Relaxed structures: ScAsTe

In ScAsTe, every As atom was replaced by P, Sb or Bi. Each began in the structure of ScAsTe, and the atoms and the lattice relaxed within its symmetry.

ScAsTe (P4/nmm), relaxed in LDA (VASP):
{"group": "P4/nmm", "origin": 2, "cell": {"a": 3.857, "c": 8.42}, "sites": [["As", "2a", 0.25, 0.75, 0], ["Sc", "2c", 0.25, 0.25, 0.7493], ["Te", "2c", 0.25, 0.25, 0.3725]]}

ScAsTe (P4/nmm), relaxed in r2SCAN+SOC (our DFT code):
{"group": "P4/nmm", "origin": 2, "cell": {"a": 3.913, "c": 8.759}, "sites": [["As", "2a", 0.25, 0.75, 0], ["Sc", "2c", 0.25, 0.25, 0.7524], ["Te", "2c", 0.25, 0.25, 0.3693]]}

ScAsTe (P4/nmm), relaxed in SCAN+rVV10 (VASP):
{"group": "P4/nmm", "origin": 2, "cell": {"a": 3.905, "c": 8.615}, "sites": [["As", "2a", 0.25, 0.75, 0], ["Sc", "2c", 0.25, 0.25, 0.7503], ["Te", "2c", 0.25, 0.25, 0.3729]]}

ScAsTe (P4/nmm), relaxed in HISS (our DFT code):
{"group": "P4/nmm", "origin": 2, "cell": {"a": 3.879, "c": 8.767}, "sites": [["As", "2a", 0.25, 0.75, 0], ["Sc", "2c", 0.25, 0.25, 0.7511], ["Te", "2c", 0.25, 0.25, 0.3697]]}

ScAsTe (P4/nmm), relaxed in HSE06 (our DFT code):
{"group": "P4/nmm", "origin": 2, "cell": {"a": 3.894, "c": 8.694}, "sites": [["As", "2a", 0.25, 0.75, 0], ["Sc", "2c", 0.25, 0.25, 0.7493], ["Te", "2c", 0.25, 0.25, 0.3715]]}

ScPTe (P4/nmm), relaxed in PBEsol (our DFT code):
{"group": "P4/nmm", "origin": 2, "cell": {"a": 3.599, "c": 9.908}, "sites": [["P", "2a", 0.25, 0.75, 0], ["Sc", "2c", 0.25, 0.25, 0.7935], ["Te", "2c", 0.25, 0.25, 0.3503]]}

ScPTe (P4/nmm), relaxed in LDA (VASP):
{"group": "P4/nmm", "origin": 2, "cell": {"a": 3.584, "c": 9.696}, "sites": [["P", "2a", 0.25, 0.75, 0], ["Sc", "2c", 0.25, 0.25, 0.7901], ["Te", "2c", 0.25, 0.25, 0.3533]]}

ScPTe (P4/nmm), relaxed in r2SCAN+SOC (our DFT code):
{"group": "P4/nmm", "origin": 2, "cell": {"a": 3.645, "c": 10.446}, "sites": [["P", "2a", 0.25, 0.75, 0], ["Sc", "2c", 0.25, 0.25, 0.8013], ["Te", "2c", 0.25, 0.25, 0.3361]]}

ScPTe (P4/nmm), relaxed in SCAN+rVV10 (VASP):
{"group": "P4/nmm", "origin": 2, "cell": {"a": 3.632, "c": 10.269}, "sites": [["P", "2a", 0.25, 0.75, 0], ["Sc", "2c", 0.25, 0.25, 0.799], ["Te", "2c", 0.25, 0.25, 0.3422]]}

ScPTe (P4/nmm), relaxed in HSE06 (our DFT code):
{"group": "P4/nmm", "origin": 2, "cell": {"a": 3.629, "c": 10.496}, "sites": [["P", "2a", 0.25, 0.75, 0], ["Sc", "2c", 0.25, 0.25, 0.8019], ["Te", "2c", 0.25, 0.25, 0.3335]]}

ScSbTe (P4/nmm), relaxed in r2SCAN (our DFT code):
{"group": "P4/nmm", "origin": 2, "cell": {"a": 4.161, "c": 8.85}, "sites": [["Sb", "2a", 0.25, 0.75, 0], ["Sc", "2c", 0.25, 0.25, 0.7236], ["Te", "2c", 0.25, 0.25, 0.3783]]}

ScSbTe (P4/nmm), relaxed in PBEsol (our DFT code):
{"group": "P4/nmm", "origin": 2, "cell": {"a": 4.119, "c": 8.675}, "sites": [["Sb", "2a", 0.25, 0.75, 0], ["Sc", "2c", 0.25, 0.25, 0.7263], ["Te", "2c", 0.25, 0.25, 0.3786]]}

ScSbTe (P4/nmm), relaxed in LDA (VASP):
{"group": "P4/nmm", "origin": 2, "cell": {"a": 4.094, "c": 8.596}, "sites": [["Sb", "2a", 0.25, 0.75, 0], ["Sc", "2c", 0.25, 0.25, 0.7269], ["Te", "2c", 0.25, 0.25, 0.3786]]}

ScSbTe (P4/nmm), relaxed in r2SCAN+SOC (our DFT code):
{"group": "P4/nmm", "origin": 2, "cell": {"a": 4.163, "c": 8.844}, "sites": [["Sb", "2a", 0.25, 0.75, 0], ["Sc", "2c", 0.25, 0.25, 0.724], ["Te", "2c", 0.25, 0.25, 0.3782]]}

ScSbTe (P4/nmm), relaxed in SCAN+rVV10 (VASP):
{"group": "P4/nmm", "origin": 2, "cell": {"a": 4.147, "c": 8.796}, "sites": [["Sb", "2a", 0.25, 0.75, 0], ["Sc", "2c", 0.25, 0.25, 0.7244], ["Te", "2c", 0.25, 0.25, 0.3793]]}

ScSbTe (P4/nmm), relaxed in HSE06 (our DFT code):
{"group": "P4/nmm", "origin": 2, "cell": {"a": 4.142, "c": 8.793}, "sites": [["Sb", "2a", 0.25, 0.75, 0], ["Sc", "2c", 0.25, 0.25, 0.7236], ["Te", "2c", 0.25, 0.25, 0.3788]]}

ScBiTe (P4/nmm), relaxed in PBEsol (our DFT code):
{"group": "P4/nmm", "origin": 2, "cell": {"a": 4.252, "c": 8.751}, "sites": [["Bi", "2a", 0.25, 0.75, 0], ["Sc", "2c", 0.25, 0.25, 0.7162], ["Te", "2c", 0.25, 0.25, 0.3772]]}

ScBiTe (P4/nmm), relaxed in LDA (VASP):
{"group": "P4/nmm", "origin": 2, "cell": {"a": 4.218, "c": 8.674}, "sites": [["Bi", "2a", 0.25, 0.75, 0], ["Sc", "2c", 0.25, 0.25, 0.7172], ["Te", "2c", 0.25, 0.25, 0.3774]]}

ScBiTe (P4/nmm), relaxed in r2SCAN+SOC (our DFT code):
{"group": "P4/nmm", "origin": 2, "cell": {"a": 4.308, "c": 8.875}, "sites": [["Bi", "2a", 0.25, 0.75, 0], ["Sc", "2c", 0.25, 0.25, 0.7139], ["Te", "2c", 0.25, 0.25, 0.3762]]}

ScBiTe (P4/nmm), relaxed in SCAN+rVV10 (VASP):
{"group": "P4/nmm", "origin": 2, "cell": {"a": 4.264, "c": 8.844}, "sites": [["Bi", "2a", 0.25, 0.75, 0], ["Sc", "2c", 0.25, 0.25, 0.7153], ["Te", "2c", 0.25, 0.25, 0.3776]]}

ScBiTe (P4/nmm), relaxed in HISS (our DFT code):
{"group": "P4/nmm", "origin": 2, "cell": {"a": 4.264, "c": 8.887}, "sites": [["Bi", "2a", 0.25, 0.75, 0], ["Sc", "2c", 0.25, 0.25, 0.713], ["Te", "2c", 0.25, 0.25, 0.3782]]}

ScBiTe (P4/nmm), relaxed in HSE06 (our DFT code):
{"group": "P4/nmm", "origin": 2, "cell": {"a": 4.271, "c": 8.879}, "sites": [["Bi", "2a", 0.25, 0.75, 0], ["Sc", "2c", 0.25, 0.25, 0.7139], ["Te", "2c", 0.25, 0.25, 0.378]]}

ScPTe (P4/nmm), held on the lattice of ScAsTe, relaxed in r2SCAN (our DFT code):
{"group": "P4/nmm", "origin": 2, "cell": {"a": 3.909, "c": 8.777}, "sites": [["P", "2a", 0.25, 0.75, 0], ["Sc", "2c", 0.25, 0.25, 0.7675], ["Te", "2c", 0.25, 0.25, 0.3622]]}

ScPTe (P4/nmm), held on the lattice of ScAsTe, relaxed in PBEsol (our DFT code):
{"group": "P4/nmm", "origin": 2, "cell": {"a": 3.881, "c": 8.505}, "sites": [["P", "2a", 0.25, 0.75, 0], ["Sc", "2c", 0.25, 0.25, 0.7634], ["Te", "2c", 0.25, 0.25, 0.367]]}

ScPTe (P4/nmm), held on the lattice of ScAsTe, relaxed in LDA (VASP):
{"group": "P4/nmm", "origin": 2, "cell": {"a": 3.857, "c": 8.422}, "sites": [["P", "2a", 0.25, 0.75, 0], ["Sc", "2c", 0.25, 0.25, 0.7627], ["Te", "2c", 0.25, 0.25, 0.3671]]}

ScPTe (P4/nmm), held on the lattice of ScAsTe, relaxed in r2SCAN+SOC (our DFT code):
{"group": "P4/nmm", "origin": 2, "cell": {"a": 3.912, "c": 8.763}, "sites": [["P", "2a", 0.25, 0.75, 0], ["Sc", "2c", 0.25, 0.25, 0.7677], ["Te", "2c", 0.25, 0.25, 0.3629]]}

ScPTe (P4/nmm), held on the lattice of ScAsTe, relaxed in SCAN+rVV10 (VASP):
{"group": "P4/nmm", "origin": 2, "cell": {"a": 3.905, "c": 8.615}, "sites": [["P", "2a", 0.25, 0.75, 0], ["Sc", "2c", 0.25, 0.25, 0.7624], ["Te", "2c", 0.25, 0.25, 0.368]]}

ScPTe (P4/nmm), held on the lattice of ScAsTe, relaxed in HSE06 (our DFT code):
{"group": "P4/nmm", "origin": 2, "cell": {"a": 3.894, "c": 8.692}, "sites": [["P", "2a", 0.25, 0.75, 0], ["Sc", "2c", 0.25, 0.25, 0.7649], ["Te", "2c", 0.25, 0.25, 0.3647]]}
